Relaxed structures: NaC

Films of NaC with (110) faces were cut to different thicknesses. Each has the bulk's composition, and bare surfaces. The in-plane lattice was held at the bulk's, and all atoms relaxed.

NaC (I41/acd), relaxed in PBEsol (VASP):
{"group": "I4_1/acd", "origin": 2, "cell": {"a": 6.718, "c": 12.496}, "sites": [["C", "16f", 0.0664, 0.1836, 0.625], ["Na", "16e", 0.1866, 0, 0.25]]}

The (110) surface of NaC (I41/acd), 4.7 Å film, relaxed in PBEsol (VASP):
16
Lattice="7.8489 -0.0009 0 -2.0981 7.5633 0 0 0 16.6313" pbc="T T F"
Na 6.601 0.539 6.686
Na 4.123 3.242 6.686
C 4.313 5.672 7.048
C 1.12 1.345 7.135
C 1.756 2.436 7.135
Na 1.95 4.866 7.757
Na -1.173 6.479 7.757
C 5.362 1.89 8.322
C 4.313 5.672 8.309
Na 2.999 1.084 8.874
Na -0.124 2.697 8.874
C 0.071 5.127 9.496
C 0.707 6.218 9.496
C 5.362 1.89 9.583
Na 5.552 4.32 9.945
Na 3.074 7.023 9.945

The (110) surface of NaC (I41/acd), 7.1 Å film, relaxed in PBEsol (VASP):
24
Lattice="7.8489 -0.0009 0 -2.0981 7.5633 0 0 0 19.0012" pbc="T T F"
C 4.313 5.672 6.653
Na 6.537 0.606 6.9
Na 4.187 3.175 6.9
C 1.083 1.369 7.149
C 1.792 2.412 7.149
Na 1.926 4.879 7.541
Na -1.148 6.466 7.541
C 4.313 5.672 7.916
C 5.362 1.89 8.868
Na 2.86 1.177 9.119
Na 0.015 2.604 9.119
C 0.006 5.17 9.501
C 0.771 6.175 9.501
Na 5.381 4.492 9.882
Na 3.245 6.852 9.882
C 5.362 1.89 10.133
C 1.438 1.891 11.085
Na 1.564 4.403 11.46
Na -0.787 6.941 11.46
C 3.905 5.191 11.852
C 4.721 6.153 11.852
Na 6.914 1.101 12.102
Na 3.811 2.679 12.102
C 1.438 1.891 12.349

The (110) surface of NaC (I41/acd), 9.5 Å film, relaxed in PBEsol (VASP):
32
Lattice="7.8489 -0.0009 0 -2.0981 7.5633 0 0 0 21.3711" pbc="T T F"
C 4.313 5.672 6.678
Na 6.559 0.613 6.87
Na 4.165 3.168 6.87
C 1.093 1.363 7.22
C 1.783 2.418 7.22
Na 1.918 4.885 7.538
Na -1.141 6.46 7.538
C 4.313 5.672 7.941
C 5.362 1.89 8.739
Na 2.853 1.2 9.198
Na 0.022 2.581 9.198
C 0.022 5.159 9.443
C 0.755 6.186 9.443
Na 5.394 4.466 9.854
Na 3.232 6.877 9.854
C 5.362 1.89 10.003
C 1.438 1.891 11.368
Na 1.47 4.467 11.517
Na -0.693 6.878 11.517
C 3.946 5.158 11.928
C 4.68 6.186 11.928
Na 6.778 1.199 12.173
Na 3.947 2.581 12.173
C 1.438 1.891 12.632
C 0.389 5.672 13.43
Na 5.843 4.884 13.833
Na 2.784 6.46 13.833
C 5.017 1.362 14.151
C 5.707 2.418 14.151
Na 2.635 0.613 14.501
Na 0.241 3.168 14.501
C 0.389 5.672 14.693

The (110) surface of NaC (I41/acd), 11.8 Å film, relaxed in PBEsol (VASP):
40
Lattice="7.8489 -0.0009 0 -2.0981 7.5633 0 0 0 23.741" pbc="T T F"
C 4.313 5.672 6.65
Na 6.563 0.612 6.849
Na 4.161 3.168 6.849
C 1.098 1.359 7.19
C 1.777 2.422 7.19
Na 1.92 4.88 7.568
Na -1.143 6.465 7.568
C 4.313 5.672 7.913
C 5.362 1.89 8.749
Na 2.849 1.19 9.167
Na 0.027 2.591 9.167
C 0.014 5.164 9.499
C 0.764 6.18 9.499
Na 5.387 4.472 9.833
Na 3.239 6.871 9.833
C 5.362 1.89 10.013
C 1.438 1.891 11.239
Na 1.44 4.475 11.604
Na -0.662 6.87 11.604
C 3.931 5.169 11.87
C 4.695 6.174 11.87
Na 6.797 1.197 12.136
Na 3.927 2.583 12.136
C 1.438 1.891 12.502
C 0.389 5.672 13.728
Na 5.756 4.958 13.908
Na 2.87 6.386 13.908
C 4.973 1.393 14.242
C 5.752 2.387 14.242
Na 2.49 0.718 14.574
Na 0.386 3.063 14.574
C 0.389 5.672 14.992
C 4.313 5.672 15.828
Na 6.535 0.626 16.173
Na 4.189 3.155 16.173
C 1.016 1.421 16.551
C 1.859 2.36 16.551
Na 1.941 4.857 16.892
Na -1.164 6.488 16.892
C 4.313 5.672 17.091
